Relaxed structures: BiFeO3

Biaxial strain was applied to BiFeO3 in the (001) plane. Positive strain is tensile. Indices refer to the conventional cell of the ordered crystal (P4mm). The atoms and the rest of the lattice relaxed, so that the only stress is the imposed one.

BiFeO3 (P4mm), +4.5% biaxial strain in the (001) plane, spin-polarized, relaxed in rev-vdW-DF2 (VASP):
{"group": "P4mm", "cell": {"a": 3.882, "c": 4.404}, "sites": [["Bi", "1b", 0.5, 0.5, 0.9637], ["Fe", "1a", 0, 0, 0.5449], ["O", "1a", 0, 0, 0.1261], ["O", "2c", 0, 0.5, 0.6617]]}

BiFeO3 (P4mm), +4.5% biaxial strain in the (001) plane, other dimensions held, spin-polarized, relaxed in rev-vdW-DF2 (VASP):
{"group": "P4mm", "cell": {"a": 3.882, "c": 4.749}, "sites": [["Bi", "1a", 0, 0, 0.0561], ["Fe", "1b", 0.5, 0.5, 0.4677], ["O", "1b", 0.5, 0.5, 0.853], ["O", "2c", 0, 0.5, 0.3327]]}
